Relaxed structures: MgZnSn2P3Sb

In MgZnSn2P3Sb, every Mg atom was replaced by Cu, Cd, Hg or Pb. Each began in the structure of MgZnSn2P3Sb, and the atoms and the lattice relaxed within its symmetry.

MgZnSn2P3Sb (P1), relaxed in r2SCAN (our DFT code):
8
Lattice="6.5632 -2.9125 -0.0062 6.5955 2.985 -0.0248 -2.645 -0.0312 5.333" pbc="T T T"
Sb 6.508 -1.472 0.017
Zn 11.014 0.062 0.704
P 2.66 -1.396 1.337
Sn 7.236 0.238 2.062
P 5.227 1.697 2.571
Sn 3.287 0.21 3.24
P 7.904 -1.244 4.025
Mg -0.47 -0.026 4.593

MgZnSn2P3Sb (P1), relaxed in BEEF-vdW (VASP):
8
Lattice="6.6522 -2.9523 -0.0077 6.6814 3.0179 -0.0246 -2.6805 -0.0284 5.4013" pbc="T T T"
Sb 6.603 -1.512 0.011
Zn 11.147 0.055 0.724
P 2.689 -1.398 1.343
Sn 7.331 0.238 2.083
P 5.303 1.719 2.619
Sn 3.331 0.214 3.284
P 8.004 -1.268 4.073
Mg -0.466 -0.024 4.644

MgZnSn2P3Sb (P1), relaxed in PBE0 (our DFT code):
8
Lattice="6.5497 -2.916 -0.0128 6.5792 2.9823 -0.0296 -2.6436 -0.0284 5.3402" pbc="T T T"
Sb 6.501 -1.459 0.006
Zn 10.992 0.059 0.695
P 2.641 -1.388 1.347
Sn 7.218 0.232 2.058
P 5.216 1.679 2.579
Sn 3.274 0.208 3.239
P 7.886 -1.253 4.004
Mg -0.475 -0.025 4.599

MgZnSn2P3Sb (P1), relaxed in LDA (CP2K):
8
Lattice="6.4719 -2.8702 -0.0078 6.5063 2.9472 -0.0272 -2.6105 -0.0329 5.2682" pbc="T T T"
Sb 6.406 -1.453 0.021
Zn 10.855 0.062 0.692
P 2.627 -1.381 1.327
Sn 7.136 0.235 2.027
P 5.154 1.672 2.525
Sn 3.246 0.206 3.206
P 7.805 -1.21 3.972
Mg -0.465 -0.022 4.535

ZnCuSn2P3Sb (P1), relaxed in PBEsol (our DFT code):
8
Lattice="6.4089 -2.7945 0.1118 6.448 2.8816 0.0786 -2.4944 -0.048 5.0699" pbc="T T T"
Zn 10.758 0.052 0.865
P 2.627 -1.221 1.146
Sn 7.137 0.257 2.128
P 5.174 1.781 2.672
Sn 3.252 0.202 3.159
P 7.624 -1.308 4.093
Cu -0.363 -0.076 4.366
Sb 3.98 -1.587 5.158

ZnCuSn2P3Sb (P1), relaxed in HSE06 (our DFT code):
8
Lattice="6.4524 -2.7719 0.1539 6.52 2.922 0.0848 -2.4982 -0.0926 5.1143" pbc="T T T"
Zn 10.87 0.1 0.908
P 2.623 -1.218 1.216
Sn 7.228 0.28 2.188
P 5.215 1.759 2.7
Sn 3.297 0.192 3.204
P 7.717 -1.287 4.136
Cu -0.345 -0.118 4.408
Sb 4.018 -1.563 5.233

ZnCuSn2P3Sb (P1), relaxed in LDA (CP2K):
8
Lattice="6.3484 -2.7749 0.1059 6.3851 2.8565 0.0736 -2.4742 -0.0462 5.0298" pbc="T T T"
Zn 10.664 0.051 0.847
P 2.598 -1.218 1.144
Sn 7.066 0.249 2.105
P 5.121 1.749 2.644
Sn 3.217 0.197 3.13
P 7.555 -1.299 4.046
Cu -0.369 -0.073 4.334
Sb 3.936 -1.552 5.114

ZnCdSn2P3Sb (P1), relaxed in PBEsol (our DFT code):
8
Lattice="6.5533 -2.915 -0.0039 6.5787 2.972 -0.0128 -2.6339 -0.0194 5.3026" pbc="T T T"
Sb 6.47 -1.484 0.038
Zn 10.981 0.035 0.717
P 2.681 -1.4 1.318
Sn 7.233 0.237 2.058
P 5.224 1.69 2.549
Sn 3.287 0.206 3.227
P 7.906 -1.236 4.023
Cd -0.481 0.004 4.565

ZnCdSn2P3Sb (P1), relaxed in HSE06 (our DFT code):
8
Lattice="6.5791 -2.9417 -0.0148 6.6021 2.9937 -0.0218 -2.6517 -0.0167 5.3533" pbc="T T T"
Sb 6.502 -1.455 0.022
Zn 11.038 0.037 0.704
P 2.671 -1.409 1.354
Sn 7.259 0.231 2.069
P 5.242 1.665 2.571
Sn 3.289 0.206 3.245
P 7.941 -1.256 4.016
Cd -0.505 0.005 4.611

ZnCdSn2P3Sb (P1), relaxed in PBE0 (our DFT code):
8
Lattice="6.5729 -2.9386 -0.0138 6.5961 2.9909 -0.0211 -2.6486 -0.017 5.3472" pbc="T T T"
Sb 6.495 -1.452 0.023
Zn 11.028 0.038 0.704
P 2.668 -1.408 1.353
Sn 7.252 0.23 2.069
P 5.238 1.663 2.568
Sn 3.286 0.206 3.241
P 7.934 -1.255 4.012
Cd -0.505 0.005 4.607

ZnCdSn2P3Sb (P1), relaxed in LDA (CP2K):
8
Lattice="6.4839 -2.8918 -0.0066 6.5077 2.9454 -0.014 -2.6074 -0.0174 5.2541" pbc="T T T"
Sb 6.401 -1.455 0.036
Zn 10.874 0.035 0.704
P 2.651 -1.393 1.312
Sn 7.155 0.23 2.036
P 5.168 1.66 2.522
Sn 3.25 0.201 3.197
P 7.825 -1.226 3.976
Cd -0.493 0.01 4.527

ZnHgSn2P3Sb (P1), relaxed in PBEsol (our DFT code):
8
Lattice="6.5591 -2.9215 -0.0036 6.5799 2.9681 -0.0082 -2.6333 -0.0134 5.2936" pbc="T T T"
Sb 6.474 -1.495 0.041
Zn 10.983 0.028 0.725
P 2.685 -1.396 1.308
Sn 7.237 0.234 2.057
P 5.229 1.687 2.549
Sn 3.287 0.206 3.226
P 7.909 -1.241 4.028
Hg -0.473 0.008 4.549

ZnHgSn2P3Sb (P1), relaxed in HSE06 (our DFT code):
8
Lattice="6.582 -2.946 -0.0134 6.5994 2.9852 -0.0152 -2.6485 -0.0095 5.3385" pbc="T T T"
Sb 6.503 -1.467 0.026
Zn 11.035 0.026 0.712
P 2.675 -1.404 1.339
Sn 7.26 0.227 2.069
P 5.247 1.663 2.574
Sn 3.289 0.204 3.239
P 7.94 -1.265 4.017
Hg -0.501 0.016 4.594

ZnHgSn2P3Sb (P1), relaxed in PBE0 (our DFT code):
8
Lattice="6.575 -2.9425 -0.0119 6.593 2.983 -0.0145 -2.645 -0.0104 5.3328" pbc="T T T"
Sb 6.495 -1.463 0.028
Zn 11.025 0.026 0.713
P 2.673 -1.403 1.339
Sn 7.254 0.227 2.068
P 5.243 1.66 2.571
Sn 3.287 0.204 3.236
P 7.933 -1.264 4.014
Hg -0.503 0.017 4.59

ZnHgSn2P3Sb (P1), relaxed in LDA (CP2K):
8
Lattice="6.4889 -2.8976 -0.0062 6.5073 2.9389 -0.0091 -2.6062 -0.0109 5.2433" pbc="T T T"
Sb 6.406 -1.467 0.037
Zn 10.874 0.028 0.712
P 2.654 -1.388 1.302
Sn 7.157 0.226 2.034
P 5.171 1.658 2.522
Sn 3.248 0.202 3.194
P 7.825 -1.232 3.98
Hg -0.479 0.009 4.509

ZnPbSn2P3Sb (P1), relaxed in PBEsol (our DFT code):
8
Lattice="6.2635 -2.6153 0.1196 6.5609 3.2849 -0.0312 -2.5295 -0.2703 5.6434" pbc="T T T"
Sb 6.319 -1.258 0.093
Zn 10.663 0.65 0.883
P 2.392 -1.197 1.711
Sn 7.117 0.433 2.21
P 5.009 1.798 2.528
Sn 3.247 0.308 3.594
P 7.663 -0.695 4.418
Pb -0.073 -0.42 4.722

ZnPbSn2P3Sb (P1), relaxed in BEEF-vdW (VASP):
8
Lattice="6.4311 -2.7128 0.0874 6.7357 3.4033 -0.0692 -2.6279 -0.2811 5.7344" pbc="T T T"
Sb 6.46 -1.249 0.072
Zn 10.935 0.615 0.848
P 2.462 -1.29 1.708
Sn 7.304 0.48 2.21
P 5.142 1.822 2.567
Sn 3.316 0.308 3.586
P 7.899 -0.742 4.391
Pb -0.157 -0.357 4.817

ZnPbSn2P3Sb (P1), relaxed in HSE06 (our DFT code):
8
Lattice="6.3231 -2.6747 0.0968 6.6169 3.3427 -0.0544 -2.5722 -0.2719 5.6504" pbc="T T T"
Sb 6.379 -1.204 0.077
Zn 10.786 0.624 0.833
P 2.423 -1.273 1.709
Sn 7.175 0.467 2.206
P 5.043 1.779 2.536
Sn 3.248 0.297 3.544
P 7.748 -0.751 4.342
Pb -0.152 -0.373 4.754

ZnPbSn2P3Sb (P1), relaxed in PBE0 (our DFT code):
8
Lattice="6.3111 -2.6702 0.0957 6.6051 3.3385 -0.059 -2.5699 -0.2749 5.6508" pbc="T T T"
Sb 6.37 -1.201 0.073
Zn 10.765 0.626 0.827
P 2.416 -1.27 1.713
Sn 7.162 0.464 2.203
P 5.032 1.774 2.528
Sn 3.242 0.297 3.545
P 7.729 -0.751 4.337
Pb -0.15 -0.381 4.753

ZnPbSn2P3Sb (P1), relaxed in LDA (CP2K):
8
Lattice="6.2092 -2.607 0.1275 6.4731 3.2009 -0.0248 -2.4943 -0.2558 5.6147" pbc="T T T"
Sb 6.259 -1.234 0.111
Zn 10.564 0.567 0.861
P 2.405 -1.208 1.703
Sn 7.041 0.402 2.232
P 4.963 1.76 2.524
Sn 3.219 0.274 3.569
P 7.581 -0.764 4.392
Pb -0.128 -0.396 4.724

ZnCdSn2P3Sb (P1), held on the lattice of MgZnSn2P3Sb, relaxed in r2SCAN (our DFT code):
8
Lattice="6.5636 -2.9126 -0.0064 6.5957 2.9847 -0.025 -2.6452 -0.0312 5.3332" pbc="T T T"
Sb 6.48 -1.459 0.031
Zn 11.013 0.05 0.706
P 2.675 -1.407 1.341
Sn 7.247 0.24 2.063
P 5.23 1.678 2.55
Sn 3.291 0.205 3.238
P 7.922 -1.235 4.025
Cd -0.49 -0.006 4.594

ZnCdSn2P3Sb (P1), held on the lattice of MgZnSn2P3Sb, relaxed in PBEsol (our DFT code):
8
Lattice="6.5358 -2.8865 -0.0024 6.5746 2.9733 -0.0259 -2.6342 -0.0386 5.3136" pbc="T T T"
Sb 6.451 -1.467 0.035
Zn 10.961 0.056 0.709
P 2.668 -1.389 1.321
Sn 7.221 0.247 2.053
P 5.213 1.691 2.546
Sn 3.285 0.203 3.231
P 7.886 -1.22 4.024
Cd -0.477 -0.008 4.574

ZnCdSn2P3Sb (P1), held on the lattice of MgZnSn2P3Sb, relaxed in HSE06 (our DFT code):
8
Lattice="6.5555 -2.9192 -0.0134 6.5846 2.9844 -0.0301 -2.6463 -0.0281 5.3453" pbc="T T T"
Sb 6.477 -1.446 0.02
Zn 11 0.046 0.697
P 2.659 -1.4 1.352
Sn 7.235 0.234 2.061
P 5.224 1.661 2.561
Sn 3.281 0.203 3.239
P 7.912 -1.246 4.006
Cd -0.5 -0.003 4.605

ZnCdSn2P3Sb (P1), held on the lattice of MgZnSn2P3Sb, relaxed in PBE0 (our DFT code):
8
Lattice="6.55 -2.9162 -0.0128 6.5793 2.9822 -0.0296 -2.6437 -0.0283 5.3401" pbc="T T T"
Sb 6.471 -1.443 0.021
Zn 10.992 0.046 0.697
P 2.657 -1.4 1.35
Sn 7.23 0.234 2.06
P 5.22 1.66 2.559
Sn 3.278 0.203 3.236
P 7.905 -1.245 4.003
Cd -0.5 -0.003 4.601

ZnCdSn2P3Sb (P1), held on the lattice of MgZnSn2P3Sb, relaxed in LDA (CP2K):
8
Lattice="6.4721 -2.8707 -0.0081 6.5059 2.9467 -0.0279 -2.6108 -0.033 5.2684" pbc="T T T"
Sb 6.389 -1.441 0.03
Zn 10.862 0.051 0.693
P 2.641 -1.386 1.315
Sn 7.147 0.237 2.031
P 5.16 1.661 2.518
Sn 3.247 0.199 3.2
P 7.81 -1.215 3.976
Cd -0.493 0 4.539
